Relaxed structures: Sn2GeSi

In Sn2GeSi, every Si atom was replaced by C or Pb. Each began in the structure of Sn2GeSi, and the atoms and the lattice relaxed within its symmetry.

Sn2GeC (Pmm2), unstable to distortion according to a learned potential, relaxed in PBE (GPAW):
{"group": "Pmm2", "cell": {"a": 3.328, "b": 4.336, "c": 6.108}, "sites": [["C", "1d", 0.5, 0.5, 0.5018], ["Ge", "1b", 0, 0.5, 0.6884], ["Sn", "1a", 0, 0, 0.9483], ["Sn", "1c", 0.5, 0, 0.3615]]}
